Relaxed structures: BP

The outermost plane of P on both faces of a (110) film of BP was replaced by N, As or Sb. The film has 12 atoms in its cell. They relaxed, at the in-plane lattice that an earlier step gave it.

A (110) film of BP, about 10 Å thick, relaxed in PBE (VASP):
12
Lattice="4.5468 0 0 0 3.2151 0 0 0 21.0374" pbc="T T F"
P 3.421 0 6.366
B 2.482 1.608 6.852
B 4.5 0 8.094
P 1.06 1.608 8.104
P 3.36 0 9.704
B 2.227 1.608 9.725
B 4.501 0 11.312
P 1.087 1.608 11.333
P 3.334 0 12.933
B 2.227 1.608 12.943
B 0.208 0 14.186
P 1.148 1.608 14.671

A (110) film of BP, about 10 Å thick, with N for the outermost P, relaxed in PBE (VASP):
12
Lattice="4.5468 0 0 0 3.2151 0 0 0 21.3042" pbc="T T F"
N 3.278 0 7.133
B 2.668 1.608 7.149
B 4.448 0 8.138
P 1.05 1.608 8.157
B 2.226 1.608 9.815
P 3.38 0 9.872
P 1.107 1.608 11.432
B 4.5 0 11.489
P 3.323 0 13.148
B 2.175 1.608 13.166
B 0.395 0 14.156
N 1.005 1.608 14.172

A (110) film of BP, about 10 Å thick, with As for the outermost P, relaxed in PBE (VASP):
12
Lattice="4.5468 0 0 0 3.2151 0 0 0 21.3042" pbc="T T F"
As 3.457 0 6.317
B 2.434 1.608 6.941
B 4.51 0 8.249
P 1.065 1.608 8.246
P 3.357 0 9.833
B 2.228 1.608 9.864
B 4.501 0 11.44
P 1.084 1.608 11.471
P 3.338 0 13.059
B 2.236 1.608 13.055
B 0.161 0 14.363
As 1.184 1.608 14.987

A (110) film of BP, about 10 Å thick, with Sb for the outermost P, relaxed in PBE (VASP):
12
Lattice="4.5468 0 0 0 3.2151 0 0 0 21.3042" pbc="T T F"
Sb 3.546 0 6.039
B 2.353 1.608 6.899
B 4.512 0 8.26
P 1.071 1.608 8.263
P 3.346 0 9.823
B 2.222 1.608 9.876
B 4.495 0 11.428
P 1.073 1.608 11.481
P 3.345 0 13.041
B 2.238 1.608 13.044
B 0.08 0 14.405
Sb 1.273 1.608 15.265
